Relaxed structures: NbMoAs2

Biaxial strain was applied to NbMoAs2 in the (010) plane. Positive strain is tensile. Indices refer to the conventional cell of the ordered crystal (Pmm2). On the hexagonal axes of the simpler crystal in which Nb and Mo aren't told apart, (010) is of the type {0001}. The atoms and the rest of the lattice relaxed, so that the only stress is the imposed one.

NbMoAs2 (Pmm2), relaxed in PBEsol (VASP):
{"group": "Pmm2", "cell": {"a": 3.348, "b": 3.388, "c": 5.803}, "sites": [["As", "1a", 0, 0, 0.6623], ["As", "1c", 0.5, 0, 0.1714], ["Mo", "1b", 0, 0.5, 0.3321], ["Nb", "1d", 0.5, 0.5, 0.8342]]}

NbMoAs2 (Pmm2), +1% biaxial strain in the (010) plane, relaxed in PBEsol (VASP):
{"group": "Pmm2", "cell": {"a": 3.361, "b": 3.382, "c": 5.861}, "sites": [["As", "1a", 0, 0, 0.338], ["As", "1b", 0, 0.5, 0.8283], ["Mo", "1c", 0.5, 0, 0.668], ["Nb", "1d", 0.5, 0.5, 0.1658]]}

NbMoAs2 (Pmm2), +2% biaxial strain in the (010) plane, relaxed in PBEsol (VASP):
{"group": "Pmm2", "cell": {"a": 3.335, "b": 3.415, "c": 5.919}, "sites": [["As", "1a", 0, 0, 0.3382], ["As", "1b", 0, 0.5, 0.828], ["Mo", "1c", 0.5, 0, 0.6679], ["Nb", "1d", 0.5, 0.5, 0.1658]]}

NbMoAs2 (Pmm2), +3% biaxial strain in the (010) plane, relaxed in PBEsol (VASP):
{"group": "Pmm2", "cell": {"a": 3.309, "b": 3.449, "c": 5.977}, "sites": [["As", "1a", 0, 0, 0.3385], ["As", "1b", 0, 0.5, 0.8278], ["Mo", "1c", 0.5, 0, 0.6678], ["Nb", "1d", 0.5, 0.5, 0.1659]]}

NbMoAs2 (Pmm2), +3% biaxial strain in the (010) plane, other dimensions held, relaxed in PBEsol (VASP):
{"group": "Pmm2", "cell": {"a": 3.388, "b": 3.449, "c": 5.977}, "sites": [["As", "1a", 0, 0, 0.3382], ["As", "1b", 0, 0.5, 0.828], ["Mo", "1c", 0.5, 0, 0.668], ["Nb", "1d", 0.5, 0.5, 0.1658]]}
